Relaxed structures: KCa2O6I

One point defect at a time was put into KCa2O6I: Ca vacancy (site 1 of 2); Ca-on-I antisite. The perfect cell has 40 atoms. Its lattice was held, and the atoms relaxed.

A neutral Ca vacancy (site 1 of 2) in KCa2O6I (R3), 40-atom cell, spin-polarized, relaxed in r2SCAN:
{"group": "R3", "cell": {"a": 11.591, "c": 15.386}, "sites": [["Ca", "3a", 0, 0, 0.2723], ["Ca", "9b", 0.0034, 0.4998, 0.2674], ["Ca", "9b", 0.1641, 0.3341, 0.1169], ["I", "3a", 0, 0, 0.4746], ["I", "9b", 0.1652, 0.8252, 0.8094], ["K", "3a", 0, 0, 0.9676], ["K", "9b", 0.1684, 0.8261, 0.3326], ["O", "9b", 0.0332, 0.8177, 0.8795], ["O", "9b", 0.0398, 0.3462, 0.8753], ["O", "9b", 0.0464, 0.6967, 0.7305], ["O", "9b", 0.0481, 0.2072, 0.7358], ["O", "9b", 0.1312, 0.0052, 0.3991], ["O", "9b", 0.1412, 0.1336, 0.5406], ["O", "9b", 0.153, 0.4514, 0.7262], ["O", "9b", 0.169, 0.6856, 0.8687]]}

A neutral Ca vacancy (site 1 of 2) in KCa2O6I (R3), 40-atom cell, spin-polarized, relaxed in PBEsol:
{"group": "R3", "cell": {"a": 11.564, "c": 15.356}, "sites": [["Ca", "3a", 0, 0, 0.2725], ["Ca", "9b", 0.0038, 0.4998, 0.2683], ["Ca", "9b", 0.1642, 0.3342, 0.1176], ["I", "3a", 0, 0, 0.4745], ["I", "9b", 0.166, 0.8257, 0.8086], ["K", "3a", 0, 0, 0.967], ["K", "9b", 0.1688, 0.8255, 0.3348], ["O", "9b", 0.0317, 0.8168, 0.8791], ["O", "9b", 0.038, 0.3459, 0.8753], ["O", "9b", 0.0473, 0.695, 0.7289], ["O", "9b", 0.0491, 0.2071, 0.7346], ["O", "9b", 0.1324, 0.0062, 0.3983], ["O", "9b", 0.1425, 0.1349, 0.5409], ["O", "9b", 0.1544, 0.4549, 0.7261], ["O", "9b", 0.1682, 0.6847, 0.8696]]}

A neutral Ca-on-I antisite in KCa2O6I (R3), 40-atom cell, spin-polarized, relaxed in r2SCAN:
{"group": "R3", "cell": {"a": 11.591, "c": 15.386}, "sites": [["Ca", "3a", 0, 0, 0.258], ["Ca", "3a", 0, 0, 0.5188], ["Ca", "3a", 0, 0, 0.7816], ["Ca", "9b", 0.0059, 0.5133, 0.7883], ["Ca", "9b", 0.1706, 0.8214, 0.601], ["I", "9b", 0.0037, 0.4921, 0.4695], ["K", "3a", 0, 0, 0.9993], ["K", "9b", 0.0284, 0.5091, 0.0054], ["O", "9b", 0.0198, 0.3369, 0.8671], ["O", "9b", 0.0342, 0.1966, 0.7269], ["O", "9b", 0.045, 0.8534, 0.873], ["O", "9b", 0.0482, 0.7098, 0.7298], ["O", "9b", 0.1266, 0.0611, 0.3878], ["O", "9b", 0.1472, 0.4535, 0.7263], ["O", "9b", 0.1589, 0.6849, 0.2198], ["O", "9b", 0.1748, 0.707, 0.8678]]}

A neutral Ca-on-I antisite in KCa2O6I (R3), 40-atom cell, spin-polarized, relaxed in PBEsol:
{"group": "R3", "cell": {"a": 11.564, "c": 15.356}, "sites": [["Ca", "3a", 0, 0, 0.2561], ["Ca", "3a", 0, 0, 0.5206], ["Ca", "3a", 0, 0, 0.7822], ["Ca", "9b", 0.0041, 0.5123, 0.789], ["Ca", "9b", 0.1669, 0.8217, 0.601], ["I", "9b", 0.004, 0.4925, 0.4697], ["K", "3a", 0, 0, 0.9994], ["K", "9b", 0.0267, 0.5084, 0.0059], ["O", "9b", 0.0186, 0.3361, 0.8678], ["O", "9b", 0.0347, 0.1956, 0.726], ["O", "9b", 0.0426, 0.8523, 0.873], ["O", "9b", 0.0482, 0.708, 0.7291], ["O", "9b", 0.1242, 0.0612, 0.3871], ["O", "9b", 0.1466, 0.4539, 0.7262], ["O", "9b", 0.1604, 0.6863, 0.219], ["O", "9b", 0.1739, 0.7055, 0.8688]]}
